Relaxed structures: NaRhSe2

In NaRhSe2, every Na atom was replaced by Li, Ag or Cs. Each began in the structure of NaRhSe2, and the atoms and the lattice relaxed within its symmetry.

NaRhSe2 (R-3m), relaxed in PBEsol (GPAW):
{"group": "R-3m", "cell": {"a": 3.777, "c": 19.565}, "sites": [["Na", "3a", 0, 0, 0], ["Rh", "3b", 0, 0, 0.5], ["Se", "6c", 0, 0, 0.2293]]}

NaRhSe2 (R-3m), relaxed in LDA (SIESTA):
{"group": "R-3m", "cell": {"a": 3.756, "c": 19.312}, "sites": [["Na", "3a", 0, 0, 0], ["Rh", "3b", 0, 0, 0.5], ["Se", "6c", 0, 0, 0.2314]]}

LiRhSe2 (R-3m), relaxed in PBEsol (GPAW):
{"group": "R-3m", "cell": {"a": 3.73, "c": 17.936}, "sites": [["Li", "3a", 0, 0, 0], ["Rh", "3b", 0, 0, 0.5], ["Se", "6c", 0, 0, 0.2372]]}

LiRhSe2 (R-3m), relaxed in LDA (SIESTA):
{"group": "R-3m", "cell": {"a": 3.711, "c": 17.721}, "sites": [["Li", "3a", 0, 0, 0], ["Rh", "3b", 0, 0, 0.5], ["Se", "6c", 0, 0, 0.2394]]}

AgRhSe2 (R-3m), unstable to distortion according to a learned potential, relaxed in PBEsol (GPAW):
{"group": "R-3m", "cell": {"a": 3.626, "c": 19.715}, "sites": [["Ag", "3a", 0, 0, 0], ["Rh", "3b", 0, 0, 0.5], ["Se", "6c", 0, 0, 0.2358]]}

AgRhSe2 (R-3m), unstable to distortion according to a learned potential, relaxed in LDA (SIESTA):
{"group": "R-3m", "cell": {"a": 3.602, "c": 19.761}, "sites": [["Ag", "3a", 0, 0, 0], ["Rh", "3b", 0, 0, 0.5], ["Se", "6c", 0, 0, 0.2367]]}

CsRhSe2 (R-3m), relaxed in PBEsol (GPAW):
{"group": "R-3m", "cell": {"a": 3.915, "c": 22.329}, "sites": [["Cs", "3a", 0, 0, 0], ["Rh", "3b", 0, 0, 0.5], ["Se", "6c", 0, 0, 0.2173]]}

CsRhSe2 (R-3m), relaxed in LDA (SIESTA):
{"group": "R-3m", "cell": {"a": 3.895, "c": 22.089}, "sites": [["Cs", "3a", 0, 0, 0], ["Rh", "3b", 0, 0, 0.5], ["Se", "6c", 0, 0, 0.219]]}

AgRhSe2 (R-3m), held on the lattice of NaRhSe2, relaxed in r2SCAN (VASP):
{"group": "R-3m", "cell": {"a": 3.779, "c": 19.712}, "sites": [["Ag", "3a", 0, 0, 0], ["Rh", "3b", 0, 0, 0.5], ["Se", "6c", 0, 0, 0.2329]]}

AgRhSe2 (R-3m), held on the lattice of NaRhSe2, relaxed in PBEsol (GPAW):
{"group": "R-3m", "cell": {"a": 3.777, "c": 19.561}, "sites": [["Ag", "3a", 0, 0, 0], ["Rh", "3b", 0, 0, 0.5], ["Se", "6c", 0, 0, 0.2328]]}

AgRhSe2 (R-3m), held on the lattice of NaRhSe2, relaxed in LDA (SIESTA):
{"group": "R-3m", "cell": {"a": 3.755, "c": 19.312}, "sites": [["Ag", "3a", 0, 0, 0], ["Rh", "3b", 0, 0, 0.5], ["Se", "6c", 0, 0, 0.2347]]}
